Relaxed structures: TaWS2Se2

In TaWS2Se2, one S atom in 8 (next to 3 Ta) was replaced by N, P or As. All runs used one cell of 24 atoms, in which the atoms and the lattice relaxed.

N substituting for S (next to 3 Ta) in TaWS2Se2 (P3m1), 1 in 8, relaxed in PBE+D3(BJ) (VASP):
{"group": "P3m1", "cell": {"a": 6.545, "c": 12.411}, "sites": [["N", "1a", 0, 0, 0.6666], ["S", "1c", "2/3", "1/3", 0.1223], ["S", "3d", 0.167, 0.3341, 0.1225], ["S", "3d", 0.5005, 0.0009, 0.6153], ["Se", "1a", 0, 0, 0.8932], ["Se", "1c", "2/3", "1/3", 0.3816], ["Se", "3d", 0.0036, 0.5018, 0.8807], ["Se", "3d", 0.1662, 0.3323, 0.3818], ["Ta", "1c", "2/3", "1/3", 0.7433], ["Ta", "3d", 0.1598, 0.3196, 0.738], ["W", "1a", 0, 0, 0.244], ["W", "3d", 0.0001, 0.5, 0.2447]]}

P substituting for S (next to 3 Ta) in TaWS2Se2 (P3m1), 1 in 8, relaxed in PBE+D3(BJ) (VASP):
{"group": "P3m1", "cell": {"a": 6.585, "c": 12.341}, "sites": [["P", "1a", 0, 0, 0.616], ["S", "1c", "2/3", "1/3", 0.1243], ["S", "3d", 0.1669, 0.3338, 0.1242], ["S", "3d", 0.5003, 0.0006, 0.618], ["Se", "1a", 0, 0, 0.8865], ["Se", "1c", "2/3", "1/3", 0.3838], ["Se", "3d", 0.1662, 0.3324, 0.3839], ["Se", "3d", 0.5001, 0.0003, 0.8851], ["Ta", "1c", "2/3", "1/3", 0.7436], ["Ta", "3d", 0.1647, 0.3295, 0.7421], ["W", "1a", 0, 0, 0.2461], ["W", "3d", 0.5, 0.0001, 0.2466]]}

As substituting for S (next to 3 Ta) in TaWS2Se2 (P3m1), 1 in 8, relaxed in PBE+D3(BJ) (VASP):
{"group": "P3m1", "cell": {"a": 6.582, "c": 12.414}, "sites": [["As", "1a", 0, 0, 0.6032], ["S", "1c", "2/3", "1/3", 0.1243], ["S", "3d", 0.0011, 0.5006, 0.6207], ["S", "3d", 0.1667, 0.3335, 0.1242], ["Se", "1a", 0, 0, 0.887], ["Se", "1c", "2/3", "1/3", 0.3827], ["Se", "3d", 0.0002, 0.5001, 0.8861], ["Se", "3d", 0.1665, 0.333, 0.3824], ["Ta", "1c", "2/3", "1/3", 0.7439], ["Ta", "3d", 0.1648, 0.3295, 0.7451], ["W", "1a", 0, 0, 0.2457], ["W", "3d", 0.5001, 0.0002, 0.2459]]}
